Relaxed structures: PtSTe

In PtSTe, one S atom in 16 (site 3 of 4) was replaced by Cl or Se. All runs used one cell of 48 atoms, in which the atoms and the lattice relaxed.

PtSTe (Pm), relaxed in r2SCAN+D3(BJ):
{"group": "Pm", "cell": {"a": 6.55, "b": 3.783, "c": 10.626, "beta": 90.78}, "sites": [["Pt", "1a", 0.986, 0, 0.019], ["Pt", "1a", 0.9965, 0, 0.4787], ["Pt", "1b", 0.5061, 0.5, 0.0256], ["Pt", "1b", 0.5097, 0.5, 0.4794], ["S", "1a", 0.3329, 0, 0.3791], ["S", "1a", 0.6697, 0, 0.1337], ["S", "1a", 0.6756, 0, 0.581], ["S", "1b", 0.839, 0.5, 0.3618], ["Te", "1a", 0.3291, 0, 0.8951], ["Te", "1b", 0.1604, 0.5, 0.1596], ["Te", "1b", 0.1694, 0.5, 0.616], ["Te", "1b", 0.8256, 0.5, 0.871]]}

Cl substituting for S (site 3 of 4) in PtSTe (Pm), 1 in 16, relaxed in r2SCAN+D3(BJ):
48
Lattice="6.5419 7.5685 -0.0487 6.5419 -7.5685 -0.0487 -6.4652 0 -10.6833" pbc="T T T"
Te -2.064 -3.779 -9.559
Te 4.442 0 -9.648
Te -2.064 3.779 -9.559
Te -2.096 0 -9.535
Te 1.204 -5.69 -9.341
Te 1.211 -1.884 -9.343
Te 1.211 1.884 -9.343
Te 1.204 5.69 -9.341
Te 5.475 -1.89 -6.657
Te 5.475 1.89 -6.657
Te -1.078 -1.896 -6.616
Te -1.078 1.896 -6.616
S 2.167 -3.785 -6.267
S 2.169 0 -6.275
S 8.71 0 -6.308
S 2.167 3.785 -6.267
Pt 3.241 -5.671 -5.186
Pt 6.599 -3.782 -5.215
Pt 3.242 -1.892 -5.194
Pt 0.059 0 -5.173
Pt 6.594 0 -5.204
Pt 3.242 1.892 -5.194
Pt 6.599 3.782 -5.215
Pt 3.241 5.671 -5.186
S 4.391 -3.781 -4.13
S -2.134 0 -4.092
S 4.387 0 -4.131
S 4.391 3.781 -4.13
S 7.61 -1.911 -3.982
S 7.61 1.911 -3.982
S 1.08 -1.887 -3.929
S 1.08 1.887 -3.929
Te 5.506 -5.668 -1.73
Te 5.499 -1.884 -1.712
Cl 8.734 0 -1.661
Te 5.499 1.884 -1.712
Te 5.506 5.668 -1.73
S 8.725 -3.804 -1.452
S 8.725 3.804 -1.452
S 2.186 0 -1.406
Pt 9.803 -1.967 -0.318
Pt 9.803 1.967 -0.318
Pt 6.641 -3.785 -0.226
Pt 3.244 -1.881 -0.24
Pt 0.093 0 -0.191
Pt 6.564 0 -0.189
Pt 3.244 1.881 -0.24
Pt 6.641 3.785 -0.226

Cl substituting for S (site 3 of 4) in PtSTe (Pm), 1 in 16, relaxed in rVV10:
48
Lattice="6.6866 7.7408 -0.0545 6.6866 -7.7408 -0.0545 -6.5987 0 -10.6666" pbc="T T T"
Te 4.538 0 -9.603
Te -2.104 -3.853 -9.5
Te -2.152 0 -9.481
Te -2.104 3.853 -9.5
Te 1.241 -5.817 -9.272
Te 1.255 -1.922 -9.282
Te 1.255 1.922 -9.282
Te 1.241 5.817 -9.272
Te -1.088 -1.939 -6.652
Te 5.605 -1.932 -6.706
Te -1.088 1.939 -6.652
Te 5.605 1.932 -6.706
S 2.22 -3.874 -6.306
S 2.22 0 -6.313
S 8.911 0 -6.349
S 2.22 3.874 -6.306
Pt 3.319 -5.801 -5.204
Pt 6.758 -3.865 -5.239
Pt 3.318 -1.936 -5.216
Pt 0.073 0 -5.186
Pt 6.749 0 -5.229
Pt 3.318 1.936 -5.216
Pt 6.758 3.865 -5.239
Pt 3.319 5.801 -5.204
S 4.498 -3.867 -4.131
S -2.168 0 -4.082
S 4.495 0 -4.131
S 4.498 3.867 -4.131
S 7.78 -1.956 -3.981
S 7.78 1.956 -3.981
S 1.114 -1.932 -3.921
S 1.114 1.932 -3.921
Te 5.63 -5.796 -1.739
Te 5.623 -1.926 -1.725
Cl 8.921 0 -1.683
Te 5.623 1.926 -1.725
Te 5.63 5.796 -1.739
S 8.909 -3.891 -1.459
S 8.909 3.891 -1.459
S 2.219 0 -1.41
Pt 10.019 -2.02 -0.309
Pt 10.019 2.02 -0.309
Pt 6.789 -3.869 -0.203
Pt 3.306 -1.923 -0.233
Pt 0.091 0 -0.159
Pt 6.702 0 -0.165
Pt 3.306 1.923 -0.233
Pt 6.789 3.869 -0.203

Cl substituting for S (site 3 of 4) in PtSTe (Pm), 1 in 16, relaxed in HSE06+D3(BJ) (doubtful: it relaxed to a cell whose proportions differ from the given one's by over 8%):
48
Lattice="6.5181 7.5426 -0.0491 6.5181 -7.5426 -0.0491 -6.4344 0 -9.7945" pbc="T T T"
Te -2.078 -3.753 -8.656
Te -2.116 0 -8.654
Te 4.413 0 -8.74
Te -2.078 3.753 -8.656
Te 1.21 -5.662 -8.425
Te 1.22 -1.873 -8.432
Te 1.22 1.873 -8.432
Te 1.21 5.662 -8.425
Te -1.051 -1.892 -6.179
Te 5.469 -1.882 -6.228
Te -1.051 1.892 -6.179
Te 5.469 1.882 -6.228
S 2.177 -3.773 -5.859
S 2.172 0 -5.864
S 8.696 0 -5.907
S 2.177 3.773 -5.859
Pt 3.24 -5.652 -4.803
Pt 6.597 -3.767 -4.825
Pt 3.238 -1.887 -4.809
Pt 0.078 0 -4.775
Pt 6.586 0 -4.818
Pt 3.238 1.887 -4.809
Pt 6.597 3.767 -4.825
Pt 3.24 5.652 -4.803
S 4.385 -3.77 -3.771
S 4.381 0 -3.771
S 4.385 3.77 -3.771
S -2.117 0 -3.733
S 1.094 -1.884 -3.563
S 7.591 -1.903 -3.625
S 1.094 1.884 -3.563
S 7.591 1.903 -3.625
Te 5.491 -5.65 -1.622
Te 5.477 -1.879 -1.615
Te 5.477 1.879 -1.615
Te 5.491 5.65 -1.622
Cl 8.691 0 -1.543
S 8.674 -3.788 -1.381
S 8.674 3.788 -1.381
S 2.152 0 -1.34
Pt 9.754 -1.956 -0.277
Pt 9.754 1.956 -0.277
Pt 6.612 -3.768 -0.15
Pt 3.209 -1.876 -0.212
Pt 3.209 1.876 -0.212
Pt 6.612 3.768 -0.15
Pt 0.088 0 -0.108
Pt 6.538 0 -0.125

Se substituting for S (site 3 of 4) in PtSTe (Pm), 1 in 16, relaxed in r2SCAN+D3(BJ):
48
Lattice="6.5644 7.5809 -0.0383 6.5644 -7.5809 -0.0383 -6.5027 0 -10.5561" pbc="T T T"
Te 4.44 0 -9.518
Te -2.099 -3.774 -9.436
Te -2.129 0 -9.431
Te -2.099 3.774 -9.436
Te 1.184 -5.684 -9.216
Te 1.202 -1.88 -9.245
Te 1.202 1.88 -9.245
Te 1.184 5.684 -9.216
Te 5.495 -1.894 -6.563
Te 5.495 1.894 -6.563
Te -1.066 -1.891 -6.529
Te -1.066 1.891 -6.529
S 2.171 -3.789 -6.177
S 2.176 0 -6.173
S 8.733 0 -6.219
S 2.171 3.789 -6.177
Pt 3.252 -5.686 -5.11
Pt 6.62 -3.793 -5.119
Pt 3.252 -1.896 -5.103
Pt 0.06 0 -5.077
Pt 6.62 0 -5.117
Pt 3.252 1.896 -5.103
Pt 6.62 3.793 -5.119
Pt 3.252 5.686 -5.11
S 4.404 -3.795 -4.051
S 4.404 3.795 -4.051
S -2.159 0 -4.016
S 4.405 0 -4.045
S 7.645 -1.897 -3.888
S 7.645 1.897 -3.888
S 1.083 -1.897 -3.846
S 1.083 1.897 -3.846
Te 5.535 -5.678 -1.713
Te 5.499 -1.902 -1.711
Te 5.499 1.902 -1.711
Te 5.535 5.678 -1.713
Se 8.743 0 -1.593
S 8.743 -3.806 -1.452
S 8.743 3.806 -1.452
S 2.174 0 -1.407
Pt 3.235 -1.892 -0.262
Pt 9.824 -1.927 -0.324
Pt 3.235 1.892 -0.262
Pt 9.824 1.927 -0.324
Pt 6.657 -3.786 -0.225
Pt 0.087 0 -0.187
Pt 6.617 0 -0.234
Pt 6.657 3.786 -0.225

Se substituting for S (site 3 of 4) in PtSTe (Pm), 1 in 16, relaxed in rVV10:
48
Lattice="6.7044 7.7528 -0.0517 6.7044 -7.7528 -0.0517 -6.6201 0 -10.5844" pbc="T T T"
Te 4.552 0 -9.521
Te -2.125 -3.857 -9.421
Te -2.159 0 -9.417
Te -2.125 3.857 -9.421
Te 1.236 -5.813 -9.194
Te 1.255 -1.922 -9.225
Te 1.255 1.922 -9.225
Te 1.236 5.813 -9.194
Te -1.075 -1.934 -6.6
Te 5.623 -1.938 -6.648
Te -1.075 1.934 -6.6
Te 5.623 1.938 -6.648
S 2.225 -3.875 -6.254
S 8.927 0 -6.313
S 2.225 3.875 -6.254
S 2.23 0 -6.246
Pt 3.329 -5.815 -5.171
Pt 6.776 -3.879 -5.183
Pt 3.328 -1.939 -5.161
Pt 6.776 0 -5.184
Pt 3.328 1.939 -5.161
Pt 6.776 3.879 -5.183
Pt 3.329 5.815 -5.171
Pt 0.077 0 -5.126
S 4.512 -3.882 -4.088
S 4.514 0 -4.082
S 4.512 3.882 -4.088
S -2.192 0 -4.04
S 1.118 -1.942 -3.871
S 7.821 -1.936 -3.929
S 1.118 1.942 -3.871
S 7.821 1.936 -3.929
Te 5.657 -5.805 -1.727
Te 5.617 -1.944 -1.726
Te 5.617 1.944 -1.726
Te 5.657 5.805 -1.727
Se 8.924 0 -1.613
S 8.923 -3.893 -1.462
S 8.923 3.893 -1.462
S 2.213 0 -1.405
Pt 10.031 -1.973 -0.322
Pt 10.031 1.973 -0.322
Pt 6.8 -3.871 -0.203
Pt 3.3 -1.935 -0.246
Pt 0.09 0 -0.152
Pt 6.757 0 -0.212
Pt 3.3 1.935 -0.246
Pt 6.8 3.871 -0.203

Se substituting for S (site 3 of 4) in PtSTe (Pm), 1 in 16, relaxed in HSE06+D3(BJ) (doubtful: it relaxed to a cell whose proportions differ from the given one's by over 8%):
48
Lattice="6.5328 7.5545 -0.0442 6.5328 -7.5545 -0.0442 -6.4569 0 -9.6902" pbc="T T T"
Te -2.092 -3.758 -8.553
Te 4.419 0 -8.635
Te -2.092 3.758 -8.553
Te -2.128 0 -8.549
Te 1.203 -5.665 -8.326
Te 1.217 -1.876 -8.343
Te 1.217 1.876 -8.343
Te 1.203 5.665 -8.326
Te 5.479 -1.889 -6.159
Te 5.479 1.889 -6.159
Te -1.046 -1.883 -6.115
Te -1.046 1.883 -6.115
S 8.704 0 -5.851
S 2.173 -3.776 -5.802
S 2.178 0 -5.796
S 2.173 3.776 -5.802
Pt 3.241 -5.666 -4.756
Pt 6.604 -3.78 -4.76
Pt 6.603 0 -4.761
Pt 6.604 3.78 -4.76
Pt 3.241 5.666 -4.756
Pt 3.241 -1.889 -4.749
Pt 0.078 0 -4.709
Pt 3.241 1.889 -4.749
S 4.388 -3.782 -3.719
S -2.142 0 -3.678
S 4.389 0 -3.716
S 4.388 3.782 -3.719
S 7.62 -1.89 -3.561
S 7.62 1.89 -3.561
S 1.091 -1.892 -3.51
S 1.091 1.892 -3.51
Te 5.51 -5.658 -1.606
Te 5.482 -1.893 -1.605
Te 5.482 1.893 -1.605
Te 5.51 5.658 -1.606
Se 8.694 0 -1.501
S 8.692 -3.788 -1.377
S 8.692 3.788 -1.377
S 2.153 0 -1.331
Pt 9.768 -1.921 -0.272
Pt 9.768 1.921 -0.272
Pt 3.21 -1.886 -0.217
Pt 3.21 1.886 -0.217
Pt 6.627 -3.771 -0.146
Pt 0.088 0 -0.104
Pt 6.587 0 -0.147
Pt 6.627 3.771 -0.146
